Computed properties of Pd2Co3In3 (P-62m)

This crystal was built from Pd2Au3In3 (P-62m) by replacing Au by Co.

r2SCAN: meta-GGA DFT (VASP), gave the structure
PBEsol: plane-wave DFT (Quantum ESPRESSO), relaxed for itself
PBEsol+SOC: plane-wave DFT (VASP), at the r2SCAN geometry
MACE-MPA-0: machine-learned potential, relaxed for itself

Computing times, on virtual CPUs of a shared Intel Xeon server
Method | k-points | One run
r2SCAN (VASP) | 6×6×11 | not given
r2SCAN (GPAW) | 6×6×11 | 8.5 min on 8 CPUs
PBEsol (Quantum ESPRESSO) | 6×6×11 | not given
PBEsol+SOC (VASP) | 6×6×11 | not given
MGGAC (VASP) | 6×6×11 | not given
MACE-MPA-0 | n/a | under 1 s on 1 CPU
PBEsol+DMFT (w2dynamics) | 10×8×8 | not given
One run is the wall time to compute the 8-atom cell from scratch, at fixed geometry with those k-points, plus any analysis of its bands, orbitals and charges, which differs between methods. DMFT's k-points and times are for primitive cells, which can have fewer atoms, and one run covers its bands and all the iterations of its loop.

The cell's proportions changed by 39% as it relaxed. A machine-learned potential finds that this structure, once disturbed, distorts and gains at least 66 meV per atom. r2SCAN tends to overstate a metal's moments. The density of states is a broadened average over interpolated bands, and can be 20% or more from the value at the Fermi level itself. The spins were started parallel, and another order may lie lower.

Method | Formation energy (eV/atom) | Spin moment per atom (μB) | Volume per atom (Å³) | Density of states at E_F (states/eV per atom)
r2SCAN | −0.007 | 0.65 | 16.74 | 0.47
PBEsol | 0.071 | 0.50 | 16.00 | 1.15
PBEsol+SOC | n/a | 0.52 | n/a | 1.15
MACE-MPA-0 | 0.049 | n/a | 17.07 | n/a

It has no band gap in r2SCAN. Dynamical mean-field theory (PBEsol+DMFT in w2dynamics; U = 7.3 eV and J = 0.88 eV on Co d; U = 5.1 eV and J = 0.7 eV on Pd d) describes the paramagnet at 600 K. Such results depend on U and J. The paramagnet is a metal whose quasiparticles are damped, so its mass enhancement is rough. It has a mass enhancement of 4.8 and unscreened d moments of up to 1.3 μB.

At 0 K, MACE-MPA-0 finds it unstable against strain.

The crystal is hexagonal (P-62m). Its primitive cell in fractional coordinates:
a, b, c = 6.357, 6.357, 3.826 Å; α, β, γ = 90°, 90°, 120°
Pd 0.3333 0.6667 0
Pd 0.6667 0.3333 0
In 0.6465 0 0.5
In 0.3535 0.3535 0.5
In 0 0.6465 0.5
Co 0.2138 0 0
Co 0.7862 0.7862 0
Co 0 0.2138 0